Relaxed structures: Mg4ZnO5

Biaxial strain was applied to Mg4ZnO5 in the (010) plane. Positive strain is tensile. The atoms and the rest of the lattice relaxed, so that the only stress is the imposed one.

Mg4ZnO5 (Immm), relaxed in r2SCAN (VASP):
{"group": "Immm", "cell": {"a": 2.98, "b": 4.21, "c": 14.895}, "sites": [["Mg", "4i", 0, 0, 0.1], ["Mg", "4i", 0, 0, 0.2992], ["O", "2b", 0, 0.5, 0.5], ["O", "4j", 0, 0.5, 0.1029], ["O", "4j", 0, 0.5, 0.3003], ["Zn", "2c", 0, 0, 0.5]]}

Mg4ZnO5 (Immm), relaxed in LDA (SIESTA):
{"group": "Immm", "cell": {"a": 2.965, "b": 4.19, "c": 14.799}, "sites": [["Mg", "4i", 0, 0, 0.0994], ["Mg", "4i", 0, 0, 0.2996], ["O", "2b", 0, 0.5, 0.5], ["O", "4j", 0, 0.5, 0.1017], ["O", "4j", 0, 0.5, 0.3003], ["Zn", "2c", 0, 0, 0.5]]}

Mg4ZnO5 (Immm), -1% biaxial strain in the (010) plane, relaxed in r2SCAN (VASP):
{"group": "Immm", "cell": {"a": 2.95, "b": 4.241, "c": 14.746}, "sites": [["Mg", "4i", 0, 0, 0.0999], ["Mg", "4i", 0, 0, 0.2991], ["O", "2b", 0, 0.5, 0.5], ["O", "4j", 0, 0.5, 0.1029], ["O", "4j", 0, 0.5, 0.3003], ["Zn", "2c", 0, 0, 0.5]]}

Mg4ZnO5 (Immm), -1% biaxial strain in the (010) plane, relaxed in PBEsol (VASP):
{"group": "Immm", "cell": {"a": 2.959, "b": 4.253, "c": 14.776}, "sites": [["Mg", "4i", 0, 0, 0.0997], ["Mg", "4i", 0, 0, 0.2992], ["O", "2b", 0, 0.5, 0.5], ["O", "4j", 0, 0.5, 0.1025], ["O", "4j", 0, 0.5, 0.3003], ["Zn", "2c", 0, 0, 0.5]]}

Mg4ZnO5 (Immm), -1% biaxial strain in the (010) plane, relaxed in LDA (SIESTA):
{"group": "Immm", "cell": {"a": 2.935, "b": 4.217, "c": 14.652}, "sites": [["Mg", "4i", 0, 0, 0.0994], ["Mg", "4i", 0, 0, 0.2995], ["O", "2b", 0, 0.5, 0.5], ["O", "4j", 0, 0.5, 0.1017], ["O", "4j", 0, 0.5, 0.3003], ["Zn", "2c", 0, 0, 0.5]]}

Mg4ZnO5 (Immm), -2% biaxial strain in the (010) plane, relaxed in r2SCAN (VASP):
{"group": "Immm", "cell": {"a": 2.92, "b": 4.274, "c": 14.597}, "sites": [["Mg", "4i", 0, 0, 0.0998], ["Mg", "4i", 0, 0, 0.2991], ["O", "2b", 0, 0.5, 0.5], ["O", "4j", 0, 0.5, 0.1028], ["O", "4j", 0, 0.5, 0.3004], ["Zn", "2c", 0, 0, 0.5]]}

Mg4ZnO5 (Immm), -2% biaxial strain in the (010) plane, relaxed in PBEsol (VASP):
{"group": "Immm", "cell": {"a": 2.929, "b": 4.286, "c": 14.627}, "sites": [["Mg", "4i", 0, 0, 0.0996], ["Mg", "4i", 0, 0, 0.2992], ["O", "2b", 0, 0.5, 0.5], ["O", "4j", 0, 0.5, 0.1025], ["O", "4j", 0, 0.5, 0.3004], ["Zn", "2c", 0, 0, 0.5]]}

Mg4ZnO5 (Immm), -2% biaxial strain in the (010) plane, relaxed in LDA (SIESTA):
{"group": "Immm", "cell": {"a": 2.905, "b": 4.244, "c": 14.504}, "sites": [["Mg", "4i", 0, 0, 0.0994], ["Mg", "4i", 0, 0, 0.2994], ["O", "2b", 0, 0.5, 0.5], ["O", "4j", 0, 0.5, 0.1017], ["O", "4j", 0, 0.5, 0.3003], ["Zn", "2c", 0, 0, 0.5]]}

Mg4ZnO5 (Immm), -3% biaxial strain in the (010) plane, relaxed in r2SCAN (VASP):
{"group": "Immm", "cell": {"a": 2.89, "b": 4.308, "c": 14.448}, "sites": [["Mg", "4i", 0, 0, 0.0998], ["Mg", "4i", 0, 0, 0.299], ["O", "2b", 0, 0.5, 0.5], ["O", "4j", 0, 0.5, 0.1028], ["O", "4j", 0, 0.5, 0.3004], ["Zn", "2c", 0, 0, 0.5]]}

Mg4ZnO5 (Immm), -3% biaxial strain in the (010) plane, relaxed in PBEsol (VASP):
{"group": "Immm", "cell": {"a": 2.899, "b": 4.321, "c": 14.478}, "sites": [["Mg", "4i", 0, 0, 0.0995], ["Mg", "4i", 0, 0, 0.2991], ["O", "2b", 0, 0.5, 0.5], ["O", "4j", 0, 0.5, 0.1025], ["O", "4j", 0, 0.5, 0.3004], ["Zn", "2c", 0, 0, 0.5]]}

Mg4ZnO5 (Immm), -3% biaxial strain in the (010) plane, relaxed in LDA (SIESTA):
{"group": "Immm", "cell": {"a": 2.876, "b": 4.272, "c": 14.356}, "sites": [["Mg", "4i", 0, 0, 0.0993], ["Mg", "4i", 0, 0, 0.2994], ["O", "2b", 0, 0.5, 0.5], ["O", "4j", 0, 0.5, 0.1018], ["O", "4j", 0, 0.5, 0.3004], ["Zn", "2c", 0, 0, 0.5]]}

Mg4ZnO5 (Immm), -3% biaxial strain in the (010) plane, other dimensions held, relaxed in r2SCAN (VASP):
{"group": "Immm", "cell": {"a": 2.89, "b": 4.21, "c": 14.448}, "sites": [["Mg", "4i", 0, 0, 0.0999], ["Mg", "4i", 0, 0, 0.299], ["O", "2b", 0, 0.5, 0.5], ["O", "4j", 0, 0.5, 0.1031], ["O", "4j", 0, 0.5, 0.3004], ["Zn", "2c", 0, 0, 0.5]]}

Mg4ZnO5 (Immm), -3% biaxial strain in the (010) plane, other dimensions held, relaxed in PBEsol (VASP):
{"group": "Immm", "cell": {"a": 2.899, "b": 4.221, "c": 14.478}, "sites": [["Mg", "4i", 0, 0, 0.0997], ["Mg", "4i", 0, 0, 0.2991], ["O", "2b", 0, 0.5, 0.5], ["O", "4j", 0, 0.5, 0.1028], ["O", "4j", 0, 0.5, 0.3004], ["Zn", "2c", 0, 0, 0.5]]}

Mg4ZnO5 (Immm), -3% biaxial strain in the (010) plane, other dimensions held, relaxed in LDA (SIESTA):
{"group": "Immm", "cell": {"a": 2.876, "b": 4.19, "c": 14.356}, "sites": [["Mg", "4i", 0, 0, 0.0995], ["Mg", "4i", 0, 0, 0.2993], ["O", "2b", 0, 0.5, 0.5], ["O", "4j", 0, 0.5, 0.102], ["O", "4j", 0, 0.5, 0.3004], ["Zn", "2c", 0, 0, 0.5]]}
